Relaxed structures: Ti3Co2Cu

Films of Ti3Co2Cu were cut with (10-10) or (11-20) faces. Each has the bulk's composition, and bare surfaces. Indices refer to the conventional cell of the ordered crystal (P-3m1). On the cubic axes of the simpler crystal in which Co and Cu aren't told apart, (10-10) is of the type {211} and (11-20) is of the type {110}. The in-plane lattice was held at the bulk's, and all atoms relaxed.

The (10-10) surface of Ti3Co2Cu (P-3m1), 10.9 Å film, spin-polarized, relaxed in r2SCAN (doubtful):
18
Lattice="4.2596 0 0 0 5.2386 0 0 0 22.666" pbc="T T F"
Ti 0 0.978 6.521
Co 0 3.406 6.715
Cu 2.13 0.02 7.599
Ti 2.13 2.651 7.606
Co 0 1.701 8.888
Ti 0 4.323 8.877
Ti 2.13 0.902 10.096
Co 2.13 3.478 10.116
Cu 0 0 11.333
Ti 0 2.619 11.333
Co 2.13 1.76 12.55
Ti 2.13 4.337 12.57
Ti 0 0.916 13.789
Co 0 3.537 13.778
Ti 2.13 2.588 15.06
Cu 2.13 5.219 15.067
Co 0 1.833 15.951
Ti 0 4.261 16.145

The (11-20) surface of Ti3Co2Cu (P-3m1), 8.4 Å film, spin-polarized, relaxed in r2SCAN (doubtful):
24
Lattice="5.2386 0 0 0 7.3779 0 0 0 19.2783" pbc="T T F"
Ti 4.3 1.18 6.393
Ti 2.619 3.689 6.427
Ti 0.939 6.198 6.393
Cu 0 3.689 6.58
Co 1.721 1.228 6.702
Co 3.518 6.15 6.702
Cu 0 0 8.518
Co 3.507 2.475 8.501
Co 1.732 4.903 8.501
Ti 2.619 0 8.589
Ti 0.901 2.445 8.581
Ti 4.337 4.933 8.581
Ti 4.337 1.244 10.697
Ti 2.619 3.689 10.689
Ti 0.901 6.134 10.697
Co 1.732 1.214 10.777
Cu 0 3.689 10.76
Co 3.507 6.164 10.777
Co 3.518 2.461 12.577
Co 1.721 4.917 12.577
Cu 0 0 12.698
Ti 2.619 0 12.851
Ti 0.939 2.509 12.885
Ti 4.3 4.869 12.885

The (11-20) surface of Ti3Co2Cu (P-3m1), 8.4 Å film, spin-polarized, relaxed in PBEsol:
24
Lattice="5.1722 0 0 0 7.2495 0 0 0 19.2783" pbc="T T F"
Ti 4.202 1.123 6.4
Ti 2.586 3.625 6.422
Ti 0.97 6.127 6.4
Cu 0 3.625 6.551
Co 1.649 1.213 6.787
Co 3.523 6.036 6.787
Co 3.484 2.485 8.336
Co 1.688 4.764 8.336
Cu 0 0 8.466
Ti 2.586 0 8.63
Ti 0.887 2.42 8.593
Ti 4.285 4.829 8.593
Ti 2.586 3.625 10.648
Ti 4.285 1.204 10.685
Ti 0.887 6.045 10.685
Cu 0 3.625 10.813
Co 1.688 1.14 10.942
Co 3.484 6.11 10.942
Co 3.523 2.412 12.492
Co 1.649 4.838 12.492
Cu 0 0 12.727
Ti 2.586 0 12.856
Ti 0.97 2.502 12.878
Ti 4.202 4.748 12.878
